Relaxed structures: Zn5SSe4

In Zn5SSe4, one Se atom in 16 was replaced by Te or I. All runs used one cell of 40 atoms, in which the atoms and the lattice relaxed.

Te substituting for Se in Zn5SSe4 (I-4), 1 in 16, relaxed in r2SCAN:
40
Lattice="-8.9036 -0.0011 -5.6316 -8.9038 -0.0008 5.6319 0.001 8.9035 -5.6315" pbc="T T T"
Zn -8.132 6.221 -8.59
Zn -11.636 8.064 -8.37
Te -6.25 5.344 -7.038
Se -9.808 7.131 -7.042
Zn -14.22 7.174 -5.693
Zn -10.605 5.32 -5.593
Zn -5.263 7.269 -5.609
Zn -7.223 3.501 -5.489
Se -12.435 6.26 -4.26
Se -16.015 8.031 -4.252
Se -10.705 0.892 -4.222
Se -5.34 2.626 -4.189
S -8.928 4.441 -4.19
Se -3.535 6.261 -4.192
Se -7.108 8.031 -4.186
Zn -9.756 2.697 -2.854
Zn -13.262 4.403 -2.903
Zn -8.041 6.175 -2.868
Zn -4.453 4.454 -2.811
Zn -11.621 8.035 -2.768
Zn -6.17 0.835 -2.74
S -13.369 0.009 -1.401
S -4.42 0.015 -1.407
Se -16.942 1.789 -1.408
Se -7.993 1.788 -1.403
Se -11.543 3.524 -1.407
Se -2.64 3.573 -1.413
Se -6.252 5.346 -1.406
Se -9.809 7.088 -1.415
Zn -3.566 1.74 -0.074
Zn -8.895 0.004 0.011
Zn -12.503 1.72 -0.045
Zn -10.658 5.304 0.035
Zn -8.926 8.894 -0.018
Zn -7.175 3.591 0.052
Se -10.703 0.894 1.409
Se -5.34 2.626 1.375
S -8.93 4.444 1.37
Zn -9.77 2.732 2.748
Zn -6.188 0.884 2.894

Te substituting for Se in Zn5SSe4 (I-4), 1 in 16, relaxed in PBEsol:
40
Lattice="-8.8515 -0.0013 -5.599 -8.8517 -0.001 5.5993 0.0012 8.8509 -5.5989" pbc="T T T"
Zn -8.085 6.182 -8.543
Zn -11.569 8.017 -8.319
Te -6.214 5.312 -6.996
Se -9.748 7.088 -7.002
Zn -14.136 7.132 -5.662
Zn -10.54 5.288 -5.559
Zn -5.231 7.227 -5.578
Zn -7.182 3.481 -5.454
Se -10.643 0.886 -4.197
Se -5.308 2.609 -4.165
S -8.876 4.415 -4.165
Se -12.363 6.224 -4.236
Se -3.514 6.224 -4.169
Se -15.92 7.983 -4.227
Se -7.065 7.984 -4.161
Zn -13.185 4.376 -2.887
Zn -7.993 6.137 -2.854
Zn -9.698 2.682 -2.839
Zn -4.428 4.427 -2.795
Zn -11.554 7.987 -2.751
Zn -6.132 0.829 -2.721
S -13.292 0.008 -1.392
S -4.394 0.014 -1.399
Se -16.844 1.78 -1.4
Se -7.946 1.779 -1.395
Se -11.476 3.503 -1.398
Se -2.624 3.552 -1.404
Se -6.216 5.314 -1.397
Se -9.75 7.045 -1.408
Zn -3.546 1.728 -0.075
Zn -8.842 0.004 0.01
Zn -12.431 1.708 -0.046
Zn -10.595 5.272 0.036
Zn -8.873 8.841 -0.018
Zn -7.134 3.571 0.054
Se -10.641 0.888 1.401
Se -5.309 2.609 1.367
S -8.878 4.417 1.362
Zn -9.713 2.718 2.73
Zn -6.151 0.879 2.88

I substituting for Se in Zn5SSe4 (I-4), 1 in 16, relaxed in r2SCAN:
40
Lattice="-8.9572 -0.006 -5.6648 -8.9571 -0.0063 5.6647 0.0061 8.9556 -5.6651" pbc="T T T"
Zn -8.321 6.329 -8.752
Zn -11.695 8.105 -8.426
I -6.282 5.373 -7.077
Se -9.863 7.164 -7.069
S -13.437 8.944 -7.079
Zn -14.303 7.202 -5.74
Zn -10.681 5.333 -5.631
Zn -5.212 7.452 -5.525
Zn -7.344 3.361 -5.408
Se -12.507 6.308 -4.282
Se -16.093 8.075 -4.274
Se -10.768 0.891 -4.247
Se -5.358 2.642 -4.22
S -8.987 4.47 -4.215
Se -3.542 6.28 -4.217
Se -7.159 8.07 -4.218
Zn -13.195 4.353 -3.038
Zn -9.82 2.705 -2.871
Zn -8.082 6.203 -2.876
Zn -6.216 0.854 -2.75
Zn -4.486 4.478 -2.815
Zn -11.666 8.085 -2.78
S -4.449 0.019 -1.425
Se -17.04 1.783 -1.433
Se -8.046 1.805 -1.414
Se -11.611 3.538 -1.4
Se -2.663 3.587 -1.419
Se -6.288 5.374 -1.414
Se -9.854 7.131 -1.422
Zn -12.575 1.697 -0.051
Zn -3.583 1.749 -0.069
Zn -8.951 0.021 0.005
Zn -7.217 3.616 0.04
Zn -10.703 5.339 0.025
Zn -8.975 8.942 -0.014
Se -10.767 0.894 1.415
Se -5.386 2.632 1.385
S -8.978 4.455 1.382
Zn -9.849 2.74 2.765
Zn -6.211 0.867 2.914

I substituting for Se in Zn5SSe4 (I-4), 1 in 16, relaxed in PBEsol:
40
Lattice="-8.9015 -0.0057 -5.6302 -8.9015 -0.0056 5.6302 0.0057 8.8993 -5.6301" pbc="T T T"
Zn -8.259 6.284 -8.691
Zn -11.623 8.053 -8.374
I -6.244 5.337 -7.033
Se -9.802 7.117 -7.024
S -13.353 8.887 -7.036
Zn -14.214 7.158 -5.706
Zn -10.616 5.298 -5.593
Zn -0.016 8.894 -5.641
Zn -5.186 7.395 -5.502
Zn -7.294 3.352 -5.382
Se -12.431 6.273 -4.255
Se -10.702 0.886 -4.22
Se -5.322 2.626 -4.195
S -8.932 4.445 -4.19
Se -3.519 6.239 -4.191
Se -15.989 8.026 -4.246
Se -7.116 8.019 -4.192
Zn -13.124 4.331 -3.011
Zn -9.76 2.692 -2.857
Zn -8.032 6.163 -2.86
Zn -4.458 4.45 -2.798
Zn -11.595 8.035 -2.759
Zn -6.177 0.851 -2.731
S -4.422 0.019 -1.419
Se -16.934 1.774 -1.426
Se -7.998 1.796 -1.406
Se -11.539 3.518 -1.389
Se -2.648 3.564 -1.408
Se -6.25 5.34 -1.404
Se -9.79 7.087 -1.413
Zn -12.498 1.686 -0.054
Zn -3.563 1.735 -0.068
Zn -8.896 0.021 0.003
Zn -7.174 3.594 0.042
Zn -10.633 5.307 0.027
Se -10.702 0.889 1.407
Se -5.355 2.614 1.377
S -8.921 4.426 1.375
Zn -9.788 2.725 2.748
Zn -6.17 0.86 2.897
